Relaxed structures from a DFT study of interstitial P in GeSe2 (I-42d)

They can include metastable forms and reference structures, such as a clean host or a free molecule. Learned potentials proposed many of the starting structures, and made any amorphous part.

A periodic cell (Ge16PSe32, charge -2, atomic moments summing to 0.6 μB), relaxed in r2SCAN+rVV10:
49
Lattice="-11.5864 0 0 0 -11.5864 0 -5.7932 -5.7932 9.6418" pbc="T T T"
Ge -5.935 -0.038 0.027
Ge -11.42 -5.7 0.126
Ge -11.6 -11.768 0.409
Se -9.743 -4.071 0.93
Se -7.646 -1.676 0.882
Se -4.696 -4.28 1.022
Se -4.392 -10.014 1.076
Se -7.369 -7.238 1.148
Se -10.047 -10.025 1.195
Se -1.363 -7.242 1.236
Se -1.529 -2.167 1.757
Ge -5.834 -8.649 2.313
Ge -6.183 -2.885 2.261
Ge -11.507 -8.68 2.433
Ge -11.069 -3.016 2.581
P -2.36 -4.2 2.915
Se -4.802 -12.986 3.473
Se -4.407 -7.201 3.532
Se -13.007 -10.134 3.594
Se -7.219 -10.112 3.569
Se -10.091 -7.26 3.728
Se -7.324 -4.37 3.719
Se -9.89 -12.937 3.778
Se -12.036 -4.575 4.072
Ge -3.345 -2.94 4.582
Ge -2.963 -8.689 4.697
Ge -8.605 -8.691 4.864
Ge -8.546 -14.427 5.039
Se -13.284 -13.175 5.697
Se -4.428 -10.142 5.87
Se -13.184 -7.219 5.935
Se -10.048 -10.134 6.063
Se -7.15 -7.278 6.081
Se -4.604 -4.304 6.072
Se -7.113 -12.986 6.246
Se -9.933 -4.261 6.341
Ge -14.596 -11.692 6.988
Ge -14.629 -5.714 7.159
Ge -8.629 -11.54 7.343
Ge -8.548 -5.853 7.428
Se -13.045 -10.265 8.05
Se -13.029 -15.941 8.254
Se -15.921 -13.013 8.408
Se -10.14 -13.02 8.445
Se -15.977 -7.14 8.397
Se -7.203 -10.111 8.541
Se -10.135 -7.239 8.479
Se -7.156 -16.052 8.686
Ge -11.766 -11.648 9.471

A periodic cell (Ge16PSe32, atomic moments summing to 0.7 μB), relaxed in r2SCAN+rVV10:
49
Lattice="-11.5864 0 0 0 -11.5864 0 -5.7932 -5.7932 9.6418" pbc="T T T"
Ge -5.8 -11.583 0.093
Ge -11.553 -5.852 0.111
Se -4.162 -4.274 1.006
Se -1.381 -1.594 1.007
Se -1.559 -7.379 1.11
Se -10.213 -10.22 1.166
Se -4.349 -10.104 1.23
Se -7.16 -7.21 1.152
Se -7.145 -1.49 1.352
Se -9.647 -3.907 1.477
Ge -11.744 -8.822 2.335
Ge -5.786 -8.654 2.436
Ge -5.496 -2.851 2.358
Ge -11.498 -2.678 2.481
Se -10.301 -7.327 3.478
P -8.768 -4.556 3.495
Se -4.107 -12.974 3.598
Se -13.114 -10.255 3.621
Se -7.28 -10.083 3.601
Se -12.881 -4.291 3.555
Se -4.32 -7.273 3.683
Se -6.537 -4.533 3.66
Se -10.456 -12.691 3.863
Ge -8.778 -8.64 4.746
Ge -14.326 -14.472 4.828
Ge -14.472 -8.76 4.842
Ge -9.178 -14.347 4.934
Se -7.361 -13.145 5.877
Se -7.399 -7.117 5.928
Se -12.981 -7.283 5.983
Se -4.196 -4.33 6.02
Se -12.985 -13.04 6.147
Se -4.327 -10.178 6.071
Se -10.129 -10.076 6.057
Se -10.414 -4.166 6.445
Ge -8.616 -11.563 7.159
Ge -14.42 -5.872 7.219
Ge -8.826 -5.723 7.23
Ge -14.515 -11.655 7.304
Se -7.236 -15.952 8.349
Se -7.122 -10.197 8.329
Se -15.977 -7.297 8.281
Se -10.077 -12.965 8.409
Se -13.056 -10.149 8.44
Se -15.945 -13.117 8.456
Se -10.158 -7.213 8.495
Se -13.158 -16.015 8.603
Ge -5.793 -5.831 9.508
Ge -11.505 -11.518 9.615

A periodic cell (Ge32PSe64, charge -3), relaxed in r2SCAN+rVV10:
97
Lattice="0 -11.5864 -9.6418 -11.5864 0 -9.6418 11.5864 0 -9.6418" pbc="T T T"
Ge -0.001 -11.53 -28.873
Ge -0.017 -8.693 -26.389
Se -1.419 -10.125 -25.172
Ge 2.759 -8.782 -23.862
Ge -2.763 -8.787 -23.674
Se -1.556 -6.561 -23.414
Se -4.461 -10.449 -23.173
Se 1.401 -10.232 -22.475
Se -1.641 -8.85 -21.407
Se -4.293 -7.138 -20.605
Se -7.306 -10.176 -20.503
Se 4.528 -10.205 -20.495
Se 1.405 -7.133 -20.485
Se -1.501 -4.219 -20.438
P -2.201 -10.546 -20.085
Ge 5.813 -5.818 -19.268
Ge -0.086 -5.729 -19.293
Se -4.158 -10.049 -18.68
Se 1.344 -10.141 -18.335
Se 4.411 -7.297 -18.071
Se -4.355 -4.407 -18.133
Se 1.415 -4.309 -18.104
Se -10.15 -10.091 -18.025
Se -1.491 -7.172 -18.044
Se -7.313 -7.097 -17.976
Se -1.423 -1.383 -17.985
Se 7.302 -10.153 -17.929
Ge -0.023 -8.777 -17.055
Ge -5.911 -8.88 -17.008
Ge -5.722 -2.991 -16.846
Ge 0.038 -2.861 -16.837
Ge 5.84 -8.696 -16.749
Se -1.528 -10.161 -15.836
Se 4.226 -10.147 -15.767
Se -4.487 -7.336 -15.695
Se 1.339 -7.31 -15.728
Se -1.387 -4.362 -15.686
Se 4.398 -4.307 -15.735
Se -7.26 -4.355 -15.644
Se -4.28 -1.57 -15.623
Se 1.49 -1.436 -15.626
Se -7.438 -10.095 -15.532
Se -10.184 -7.279 -15.501
Se 7.296 -7.392 -15.445
Ge -2.946 -8.706 -14.6
Ge 2.823 -8.7 -14.534
Ge 2.984 -2.883 -14.473
Ge -2.803 -2.968 -14.409
Se 1.508 -4.367 -13.352
Se 4.48 -1.414 -13.403
Se -4.31 -10.156 -13.282
Se 1.386 -10.142 -13.313
Se -1.458 -7.338 -13.323
Se 4.293 -7.286 -13.312
Se -4.274 -4.447 -13.278
Se -10.151 -4.262 -13.261
Se -7.33 -1.415 -13.304
Se -7.334 -7.216 -13.19
Se 7.222 -4.016 -13.244
Se -1.447 -1.499 -13.135
Ge -2.846 -11.564 -12.07
Ge 2.821 -11.567 -12.081
Ge -2.857 -5.907 -12.063
Ge 2.893 -5.811 -12.088
Ge 8.651 -5.569 -12.147
Ge -3.186 -0.231 -12.107
Ge -8.713 -5.704 -12.022
Ge 3.063 -0.148 -11.966
Se -4.658 -1.732 -11.04
Se 1.427 -7.261 -10.91
Se 4.357 -4.365 -10.927
Se -1.447 -10.108 -10.819
Se -4.357 -7.284 -10.848
Se -1.443 -4.441 -10.848
Se -7.209 -4.323 -10.8
Se -10.18 -1.405 -10.817
Se 7.374 -1.437 -10.791
Se 1.999 -1.702 -10.633
Ge 0.108 -0.066 -10.302
Ge -5.746 -0.052 -9.809
Ge 5.736 -5.842 -9.676
Ge 0.023 -5.85 -9.621
Ge 5.931 -0.004 -9.571
Se -1.305 -1.419 -8.773
Se -1.433 -7.259 -8.379
Se -4.32 -4.376 -8.431
Se 1.472 -4.429 -8.42
Se 4.491 -1.492 -8.403
Se -7.156 -1.294 -8.347
Ge 0.018 -2.784 -7.454
Ge -5.733 -2.857 -7.272
Se -4.234 -1.377 -6.197
Se 1.519 -1.404 -6.216
Se -1.344 -4.201 -6.109
Ge 2.85 -2.852 -4.905
Ge -2.822 -2.782 -4.907
Se -1.376 -1.36 -3.677

A periodic cell (Ge32PSe64, charge -1), relaxed in r2SCAN+rVV10:
97
Lattice="0 -11.5864 -9.6418 -11.5864 0 -9.6418 11.5864 0 -9.6418" pbc="T T T"
Se -1.466 -10.12 -25.356
Ge -2.883 -8.711 -24.088
Se -4.351 -10.141 -22.897
Se 1.41 -10.062 -22.888
Se -1.411 -7.324 -22.858
Ge -2.815 -5.843 -21.654
Ge 2.878 -5.797 -21.654
Se -7.199 -10.156 -20.451
Se -1.462 -10.193 -20.494
Se 4.272 -10.181 -20.548
Se -4.362 -7.246 -20.517
Se 1.459 -7.215 -20.402
Se -1.425 -4.414 -20.435
Ge 0.009 -5.797 -19.134
P 1.173 -3.887 -18.467
Se 1.427 -10.191 -18.11
Se 7.234 -10.207 -18.135
Se -10.176 -10.105 -18.109
Se -4.359 -10.105 -18.064
Se -1.479 -7.344 -18.086
Se 4.41 -7.313 -18.119
Se -7.248 -7.213 -18.105
Se -4.387 -4.34 -18.118
Se -1.603 -1.271 -18.144
Se 2.814 -4.39 -17.073
Ge -0.041 -8.787 -16.889
Ge -5.818 -8.659 -16.881
Ge 5.846 -8.738 -16.904
Ge -0.177 -2.736 -16.948
Se -1.538 -4.298 -15.781
Se -7.266 -10.108 -15.688
Se 4.358 -10.149 -15.712
Se 1.413 -7.304 -15.75
Se 7.262 -7.284 -15.673
Se -10.143 -7.224 -15.698
Se -4.366 -7.235 -15.669
Se -7.249 -4.33 -15.666
Se -4.391 -1.459 -15.69
Se -1.486 -10.185 -15.638
Se 1.2 -1.413 -15.577
Se 4.999 -4.237 -15.087
Ge 2.775 -3.095 -14.855
Ge -8.718 -8.672 -14.474
Ge -2.917 -8.689 -14.481
Ge 2.908 -8.691 -14.531
Ge -2.943 -2.905 -14.489
Ge -8.685 -2.896 -14.437
Se 4.157 -1.515 -13.48
Se 1.424 -4.411 -13.363
Se -4.359 -10.134 -13.283
Se 1.486 -10.123 -13.29
Se 4.332 -7.271 -13.288
Se -7.283 -7.221 -13.268
Se -1.465 -7.205 -13.335
Se -1.512 -1.444 -13.286
Se 7.371 -4.376 -13.226
Se -10.13 -4.326 -13.217
Se -4.362 -4.338 -13.248
Se -7.247 -1.441 -13.237
Ge 2.872 -0.04 -12.2
Ge -2.916 -11.58 -12.083
Ge -2.893 -5.788 -12.081
Ge 2.873 -5.788 -12.137
Ge 2.918 -11.543 -12.044
Ge -2.94 -0.026 -12.04
Se 4.351 -4.352 -10.952
Se 1.421 -1.467 -10.968
Se -1.461 -10.103 -10.931
Se -4.335 -7.226 -10.872
Se 1.474 -7.231 -10.87
Se -7.218 -4.362 -10.862
Se -1.415 -4.353 -10.906
Se 7.179 -1.443 -10.945
Se -10.112 -1.385 -10.816
Se -4.366 -1.45 -10.8
Ge -0.046 -11.53 -9.675
Ge 0.02 -5.79 -9.682
Ge 5.772 -5.782 -9.702
Ge 0.02 -0.06 -9.699
Ge 5.744 -0.009 -9.718
Ge -5.77 -5.791 -9.634
Ge -5.804 -0.032 -9.549
Se -1.439 -7.203 -8.458
Se -4.284 -4.363 -8.477
Se 1.469 -4.345 -8.482
Se -1.409 -1.477 -8.45
Se 4.32 -1.46 -8.489
Se -7.191 -1.568 -8.354
Ge 5.759 -2.895 -7.27
Ge -0.012 -8.661 -7.249
Ge 0.036 -2.918 -7.247
Ge -5.63 -2.919 -7.143
Se -4.107 -1.418 -6.11
Se -1.373 -4.361 -6.005
Se 1.464 -1.469 -6.027
Ge -2.8 -2.896 -4.806
Se -1.408 -1.441 -3.56

A periodic cell (Ge32PSe64, charge +1), relaxed in r2SCAN+rVV10:
97
Lattice="0 -11.5864 -9.6418 -11.5864 0 -9.6418 11.5864 0 -9.6418" pbc="T T T"
Ge -0.056 -8.847 -26.516
Se -1.573 -10.239 -25.371
Se -1.437 -7.25 -22.994
Se -4.364 -10.141 -22.925
Se 1.452 -10.147 -22.931
Ge -2.915 -11.579 -21.725
Ge -2.885 -5.859 -21.734
Ge 2.837 -5.75 -21.668
Ge 8.631 -11.566 -21.64
Se -4.342 -7.297 -20.552
Se -7.216 -10.188 -20.548
Se -1.492 -10.095 -20.545
Se 4.276 -10.146 -20.473
Se 1.456 -7.259 -20.473
Se -1.476 -4.426 -20.48
Ge 5.727 -11.577 -19.274
Ge -0.038 -11.52 -19.348
Ge -5.714 -5.824 -19.313
Ge -0.004 -5.838 -19.267
Se -4.201 -4.31 -18.272
Se -7.158 -7.35 -18.19
Se -10.144 -10.175 -18.115
Se -4.322 -10.176 -18.074
Se 7.188 -10.153 -18.088
Se 1.402 -10.137 -18.084
Se -1.458 -7.255 -18.053
Se 4.348 -7.232 -18.11
Se 1.451 -4.379 -18.091
Se -1.414 -1.479 -18.102
Ge -5.592 -2.868 -16.989
Ge -5.747 -8.719 -16.867
Ge 5.771 -8.679 -16.89
Ge 0.025 -2.924 -16.887
Ge -0.022 -8.698 -16.845
Se -6.701 -4.654 -15.835
Se -7.235 -10.124 -15.669
Se 4.33 -10.12 -15.679
Se -10.254 -7.366 -15.673
Se 1.444 -7.256 -15.667
Se 7.241 -7.262 -15.698
Se -1.414 -4.358 -15.664
Se 4.357 -4.335 -15.668
Se 1.459 -1.482 -15.673
Se -4.24 -1.444 -15.672
Se -1.464 -10.13 -15.624
Se -4.325 -7.267 -15.641
Ge -8.689 -8.693 -14.473
Ge 2.902 -8.68 -14.462
Ge 8.673 -8.717 -14.496
Ge 2.905 -2.912 -14.456
Ge -2.883 -8.682 -14.404
Ge -2.813 -2.895 -14.447
Ge 8.656 -2.899 -14.423
Se -7.378 -1.579 -13.469
Se 4.363 -7.256 -13.253
Se -7.311 -7.155 -13.303
Se 7.244 -4.397 -13.266
Se -4.358 -10.101 -13.216
Se 1.491 -10.103 -13.19
Se -1.404 -7.246 -13.222
Se 1.472 -4.357 -13.228
Se -4.236 -4.31 -13.168
Se 4.34 -1.465 -13.247
Se -1.413 -1.419 -13.24
Se -10.359 -4.266 -12.948
Ge 2.948 -5.786 -12.052
Ge -8.642 -0.055 -12.107
Ge 2.884 -0.011 -12.079
Ge -2.801 -5.794 -11.985
Se -7.222 -4.343 -10.875
Se -10.108 -1.46 -10.884
Se -4.377 -1.442 -10.901
Se 1.39 -1.415 -10.887
Se -1.446 -10.162 -10.826
Se -4.3 -7.213 -10.827
Se -1.296 -4.374 -10.753
Se 4.391 -4.369 -10.831
Se 7.172 -1.427 -10.831
Se 1.586 -7.243 -10.74
Ge -5.787 -5.781 -9.652
Ge -11.566 -0.04 -9.678
Ge -5.783 -0.011 -9.645
Ge 0.127 -5.845 -9.546
Se -1.527 -1.429 -8.605
Se -1.376 -7.206 -8.372
Se -4.352 -4.335 -8.441
Se 1.588 -4.009 -8.362
Se 4.364 -1.486 -8.363
Se -7.235 -1.439 -8.433
Ge -5.794 -2.891 -7.234
Ge -0.133 -2.647 -7.174
P 2.676 -4.605 -6.219
Se -1.416 -4.265 -6.038
Se -4.349 -1.463 -6.007
Se 1.077 -1.131 -5.856
Ge 2.39 -2.764 -4.794
Se -1.528 -1.465 -3.516

A periodic cell (Ge32PSe64, charge -2, atomic moments summing to 0.7 μB), relaxed in r2SCAN+rVV10:
97
Lattice="0 -11.5864 -9.6418 -11.5864 0 -9.6418 11.5864 0 -9.6418" pbc="T T T"
Se -1.432 -10.142 -25.303
Ge -2.851 -8.722 -24.05
Ge 2.881 -8.704 -24.097
Se -4.32 -10.147 -22.853
Se 1.468 -10.106 -22.841
Se -1.398 -7.331 -22.803
Ge -8.65 -11.527 -21.673
Ge 2.903 -5.811 -21.651
Ge -2.81 -5.839 -21.614
Se -4.353 -7.247 -20.475
Se -7.164 -10.158 -20.439
Se -1.438 -10.21 -20.449
Se 4.285 -10.117 -20.423
Se 1.477 -7.217 -20.399
Se -1.403 -4.416 -20.418
Ge 5.786 -11.551 -19.313
Ge 0.041 -5.784 -19.118
P 1.192 -3.871 -18.469
Se -1.624 -1.288 -18.209
Se 1.453 -10.179 -18.068
Se 7.292 -10.194 -18.074
Se -10.171 -10.097 -18.125
Se -1.452 -7.344 -18.081
Se 4.448 -7.289 -18.08
Se -7.242 -7.215 -18.077
Se -4.368 -4.346 -18.1
Se -4.352 -10.107 -18.045
Se 2.841 -4.397 -17.116
Ge -0.168 -2.713 -16.961
Ge -0.017 -8.766 -16.861
Ge -5.808 -8.663 -16.862
Ge 5.887 -8.714 -16.875
Ge 5.971 -3.004 -16.768
Se -1.525 -4.298 -15.796
Se -7.244 -10.127 -15.676
Se 4.389 -10.118 -15.686
Se -10.135 -7.253 -15.67
Se 1.44 -7.27 -15.736
Se -4.355 -7.237 -15.651
Se -7.219 -4.323 -15.652
Se -4.353 -1.457 -15.652
Se -1.462 -10.176 -15.62
Se 7.289 -7.279 -15.611
Se 1.097 -1.349 -15.58
Se 5.075 -4.405 -15.164
Ge 2.834 -3.019 -14.865
Ge -2.905 -8.689 -14.463
Ge 2.934 -8.658 -14.511
Ge -2.89 -2.91 -14.467
Ge -8.654 -2.895 -14.418
Se 4.276 -1.454 -13.369
Se -4.348 -10.155 -13.29
Se 1.51 -10.112 -13.294
Se -7.266 -7.234 -13.276
Se -1.442 -7.199 -13.333
Se 1.429 -4.383 -13.336
Se 4.335 -7.255 -13.232
Se 7.364 -4.414 -13.211
Se -10.104 -4.332 -13.211
Se -4.33 -4.321 -13.218
Se -7.224 -1.427 -13.224
Se -1.471 -1.443 -13.25
Ge -2.896 -11.578 -12.075
Ge -2.876 -5.798 -12.066
Ge 2.848 -5.753 -12.121
Ge 2.978 -0.03 -12.124
Ge -2.914 -0.043 -11.999
Se -1.425 -10.092 -10.957
Se -4.326 -7.251 -10.887
Se -7.178 -4.376 -10.889
Se -1.404 -4.378 -10.868
Se 4.366 -4.344 -10.937
Se 1.48 -1.46 -10.927
Se 7.189 -1.412 -10.918
Se 1.506 -7.241 -10.818
Se -4.34 -1.456 -10.754
Se -10.088 -1.385 -10.814
Ge -0.044 -11.538 -9.679
Ge 5.769 -5.775 -9.68
Ge 0.067 -0.065 -9.664
Ge -5.736 -5.797 -9.638
Ge 0.029 -5.819 -9.647
Ge -5.805 -0.056 -9.505
Se 1.477 -4.361 -8.452
Se -4.238 -4.349 -8.542
Se 4.369 -1.44 -8.457
Se -1.441 -7.219 -8.416
Se -1.379 -1.476 -8.421
Se -7.179 -1.62 -8.334
Ge -0.004 -8.686 -7.229
Ge 0.045 -2.937 -7.215
Ge 5.8 -2.885 -7.244
Se -4.105 -1.461 -6.112
Se -1.363 -4.375 -5.968
Se 1.479 -1.482 -6.007
Ge -2.813 -2.918 -4.781
Se -1.408 -1.463 -3.544

A periodic cell (Ge32PSe64, atomic moments summing to 0.6 μB), relaxed in r2SCAN+rVV10:
97
Lattice="0 -11.5864 -9.6418 -11.5864 0 -9.6418 11.5864 0 -9.6418" pbc="T T T"
Se -1.448 -10.121 -25.301
Ge -2.898 -8.687 -24.094
Se -4.329 -10.151 -22.904
Se 1.458 -10.122 -22.892
Se -1.451 -7.232 -22.903
Ge 2.905 -11.55 -21.675
Ge -2.869 -5.786 -21.672
Se -1.464 -10.194 -20.575
Se -7.249 -10.167 -20.476
Se 4.334 -10.086 -20.481
Se 1.432 -7.249 -20.532
Se -1.434 -4.34 -20.466
Se -4.284 -7.24 -20.442
Ge -0.018 -11.559 -19.294
Ge 5.77 -11.543 -19.292
Ge 0.083 -5.746 -19.292
Ge -5.755 -5.826 -19.247
Ge 5.782 -5.821 -19.248
Ge -0.051 -0.037 -19.22
Se 1.649 -4.256 -18.327
Se -4.418 -4.166 -18.153
Se -10.175 -10.157 -18.069
Se -4.345 -10.15 -18.098
Se 1.422 -10.107 -18.085
Se 7.209 -10.129 -18.054
Se -7.218 -7.254 -18.062
Se -1.379 -7.163 -18.062
Se 4.329 -7.222 -18.011
Se -1.367 -1.55 -17.915
Ge -5.825 -8.769 -16.871
Ge 0.014 -8.652 -16.852
Ge 11.581 -8.68 -16.868
Ge 0.349 -2.854 -16.902
Ge 5.773 -8.691 -16.839
P -2.605 -4.649 -15.88
Se -7.301 -10.193 -15.693
Se -1.457 -10.079 -15.667
Se -10.123 -7.252 -15.683
Se -4.419 -7.271 -15.697
Se -7.322 -4.325 -15.724
Se 1.737 -1.357 -15.701
Se 4.344 -10.152 -15.643
Se 1.488 -7.263 -15.617
Se 7.228 -7.252 -15.644
Se 4.412 -4.335 -15.607
Se -4.675 -1.331 -15.593
Se -0.462 -4.459 -15.36
Ge -8.685 -8.7 -14.476
Ge -2.914 -8.643 -14.474
Ge -3.285 -2.916 -14.514
Ge 2.908 -8.726 -14.428
Ge 3.048 -2.836 -14.393
Se -1.58 -1.6 -13.456
Se -4.336 -10.103 -13.261
Se -7.231 -7.227 -13.315
Se -1.524 -7.162 -13.255
Se 1.435 -10.132 -13.225
Se 4.357 -7.271 -13.235
Se -10.148 -4.358 -13.241
Se 7.272 -4.331 -13.223
Se -7.311 -1.456 -13.217
Se 4.437 -1.378 -13.158
Se 1.6 -4.206 -13.082
Se -4.572 -4.279 -12.998
Ge -2.874 -0.083 -12.152
Ge -8.686 -5.822 -12.078
Ge -2.903 -11.555 -12.047
Ge 2.946 -5.826 -12.002
Ge -2.996 -5.742 -12.027
Ge -8.736 -0.002 -12.01
Se 1.422 -7.23 -10.851
Se -1.464 -4.34 -10.865
Se -4.336 -1.463 -10.895
Se 1.413 -1.406 -10.879
Se -1.474 -10.157 -10.777
Se -4.334 -7.251 -10.783
Se -7.25 -4.399 -10.839
Se 4.392 -4.402 -10.807
Se -10.179 -1.439 -10.81
Se 7.261 -1.399 -10.811
Ge -0.025 -5.778 -9.653
Ge -5.754 -0.017 -9.68
Se 4.24 -1.393 -8.55
Se 1.414 -4.325 -8.452
Se -7.184 -1.456 -8.456
Se -1.445 -7.23 -8.428
Se -4.346 -4.361 -8.436
Se -1.455 -1.412 -8.433
Ge 5.633 -2.802 -7.266
Ge -5.763 -2.905 -7.225
Ge -0.02 -2.874 -7.239
Se -1.45 -4.319 -6.019
Se -4.341 -1.45 -6.013
Se 1.425 -1.447 -6.018
Ge -2.888 -2.88 -4.803
Ge 2.855 -2.899 -4.811
Se -1.458 -1.413 -3.608

A periodic cell (Ge16PSe32, charge -3), relaxed in r2SCAN+rVV10:
49
Lattice="-11.5864 0 0 0 -11.5864 0 -5.7932 -5.7932 9.6418" pbc="T T T"
Ge -11.56 -5.712 0.318
Ge -5.764 -11.379 0.454
Se -3.044 -9.709 0.76
Se -7.311 -7.316 1.016
Se -10.129 -10.109 1.062
Se -1.611 -7.52 1.074
Se -9.943 -4.079 1.171
Se -7.345 -1.578 1.202
Se -1.363 -1.376 1.192
Se -4.495 -4.362 1.265
Ge -11.682 -8.844 2.382
Ge -11.463 -2.785 2.399
P -4.342 -10.097 2.484
Ge -5.924 -2.903 2.486
Ge -5.932 -8.408 2.619
Se -10.252 -7.229 3.438
Se -12.922 -4.301 3.528
Se -4.305 -13.096 3.579
Se -7.479 -9.987 3.58
Se -10.169 -12.95 3.784
Se -7.264 -4.319 3.848
Se -12.669 -10.256 3.923
Se -4.836 -6.926 4.024
Ge -3.23 -8.852 4.365
Ge -8.942 -8.636 4.815
Ge -14.406 -2.922 4.781
Ge -8.732 -14.414 4.961
Se -13.243 -7.386 5.723
Se -13.057 -12.994 6.008
Se -7.499 -7.216 6.002
Se -7.26 -12.942 6.101
Se -4.458 -10.125 6.066
Se -4.244 -4.265 6.056
Se -10.226 -10.115 6.154
Se -10.218 -4.223 6.182
Ge -14.4 -5.892 7.114
Ge -14.597 -11.569 7.182
Ge -8.628 -11.409 7.329
Ge -8.831 -5.783 7.325
Se -6.941 -16.059 8.002
Se -13.088 -10.116 8.332
Se -15.9 -7.314 8.308
Se -13.041 -16.088 8.441
Se -10.122 -12.882 8.441
Se -15.956 -12.902 8.549
Se -7.193 -10.053 8.58
Se -10.147 -7.108 8.702
Ge -17.284 -5.83 9.517
Ge -11.69 -11.534 9.607

A periodic cell (Ge16PSe32, charge -3), relaxed in r2SCAN+rVV10:
49
Lattice="-11.5864 0 0 0 -11.5864 0 -5.7932 -5.7932 9.6418" pbc="T T T"
Ge -5.831 -0.103 0.041
Ge -11.49 -11.607 0.32
Ge -6.319 -5.685 0.647
Se -1.609 -7.078 0.732
Se -4.206 -4.146 0.939
Se -1.533 -1.737 1.113
Se -9.775 -10.057 1.189
Se -7.815 -7.841 1.181
Se -4.476 -10.255 1.334
Se -10.17 -4.469 1.346
Se -7.262 -1.414 1.356
Ge -11.297 -8.388 2.15
Ge -6.041 -8.785 2.391
Ge -5.675 -2.891 2.426
Ge -11.662 -2.977 2.466
Se -12.796 -9.992 3.31
Se -4.427 -7.285 3.397
Se -7.288 -4.32 3.548
Se -10.173 -13.09 3.616
Se -4.283 -13.023 3.777
Se -12.988 -4.433 3.782
Se -7.212 -10.133 3.939
Se -10.155 -7.175 3.921
Ge -2.794 -8.713 4.489
Ge -8.706 -2.941 4.849
Ge -14.462 -14.522 4.893
Ge -8.675 -8.591 4.969
Se -4.186 -10.149 5.732
Se -7.085 -13.079 5.81
Se -13.09 -7.26 5.86
Se -12.996 -13.077 6.079
Se -7.215 -7.085 6.117
Se -4.335 -4.377 6.099
Se -10.007 -10.129 6.173
Se -10.131 -4.159 6.303
Ge -8.249 -11.435 7.07
Ge -14.399 -11.473 7.162
Ge -14.539 -5.956 7.221
Ge -8.653 -5.692 7.381
Se -6.685 -9.877 7.969
Se -12.958 -16.114 8.283
Se -15.885 -12.941 8.32
Se -13.112 -10.061 8.455
Se -15.927 -7.29 8.54
Se -10.07 -7.245 8.481
Se -7.165 -15.968 8.64
Se -10.827 -13.109 8.869
P -9.094 -11.804 9.13
Ge -5.742 -11.438 9.457

A periodic cell (Ge16PSe32, charge -1), relaxed in r2SCAN+rVV10:
49
Lattice="-11.5864 0 0 0 -11.5864 0 -5.7932 -5.7932 9.6418" pbc="T T T"
Ge -11.228 -11.473 0.126
Ge -11.471 -5.799 0.074
Se -4.137 -10.93 0.663
Se -7.298 -7.141 1.24
Se -9.962 -4.369 1.235
Se -4.461 -4.261 1.153
Se -1.279 -7.256 1.305
Se -9.854 -10.043 1.408
Se -7.468 -1.436 1.42
Se -1.026 -1.244 1.508
Ge -5.684 -8.865 2.007
Ge -5.885 -2.872 2.439
Ge -11.446 -8.7 2.543
Ge -11.357 -2.962 2.53
Se -4.362 -7.302 3.375
Se -13.005 -4.349 3.509
Se -4.354 -13.029 3.576
Se -13.006 -10.131 3.632
Se -7.116 -10.075 3.61
Se -7.197 -4.374 3.72
Se -10.07 -7.256 3.82
Se -10.067 -13.176 3.933
Ge -2.995 -8.667 4.658
Ge -2.864 -2.89 4.712
Ge -8.488 -8.7 4.888
Ge -8.567 -14.594 5.083
Se -13.157 -7.145 5.797
Se -4.359 -10.149 5.941
Se -4.357 -4.31 5.865
Se -13.053 -13.047 5.971
Se -6.96 -7.265 5.977
Se -9.971 -10.176 6.082
Se -7.135 -13.071 6.204
Se -9.874 -4.52 6.334
Ge -14.535 -5.734 7.104
Ge -14.505 -11.587 7.162
Ge -8.617 -11.624 7.361
Ge -8.203 -5.849 7.441
Se -11 -7.534 7.936
Se -13.034 -10.14 8.289
Se -13.179 -15.897 8.425
Se -15.896 -13.028 8.428
Se -15.799 -7.226 8.449
Se -6.771 -15.827 8.474
Se -10.127 -13.029 8.537
Se -7.177 -10.157 8.569
P -9.098 -7.14 9.13
Ge -11.944 -6.028 9.481
Ge -11.681 -11.572 9.627

A periodic cell (Ge16PSe32, charge +1), relaxed in r2SCAN+rVV10:
49
Lattice="-11.5864 0 0 0 -11.5864 0 -5.7932 -5.7932 9.6418" pbc="T T T"
Se -8.636 -10.054 1.207
Se -4.319 -10.133 1.199
Se -7.172 -7.178 1.19
Se -1.589 -7.09 1.199
Se -10.212 -4.343 1.201
Se -4.276 -4.314 1.196
Se -1.6 -1.627 1.186
Se -7.17 -1.483 1.188
P -10.704 -10.19 1.296
Ge -5.738 -8.645 2.392
Ge -11.674 -2.959 2.446
Ge -5.735 -2.907 2.412
Ge -11.787 -8.487 2.476
Se -10.094 -7.208 3.524
Se -7.27 -4.329 3.54
Se -10.234 -13.049 3.594
Se -4.353 -13.044 3.67
Se -13.081 -10.073 3.658
Se -7.164 -10.129 3.696
Se -4.356 -7.227 3.662
Se -13.068 -4.388 3.724
Ge -8.71 -2.882 4.749
Ge -8.745 -8.68 4.809
Ge -14.501 -14.483 4.875
Ge -2.974 -8.701 4.899
Se -7.275 -13.031 5.958
Se -10.177 -10.147 5.971
Se -7.272 -7.235 5.959
Se -10.14 -4.333 5.984
Se -13.069 -13.01 6.061
Se -4.394 -10.168 6.084
Se -13.093 -7.27 6.076
Se -4.384 -4.324 6.084
Ge -8.713 -11.593 7.17
Ge -14.524 -5.784 7.241
Ge -8.717 -5.796 7.167
Ge -14.51 -11.597 7.296
Se -12.899 -15.93 8.264
Se -7.272 -10.128 8.339
Se -7.231 -16.014 8.41
Se -10.152 -13.016 8.386
Se -10.13 -7.251 8.388
Se -15.989 -13.04 8.475
Se -13.055 -10.131 8.473
Se -15.823 -7.27 8.559
Ge -5.859 -11.55 9.605
Ge -11.519 -11.532 9.629
Ge -5.954 -6.022 9.606
Ge -11.532 -5.812 9.623
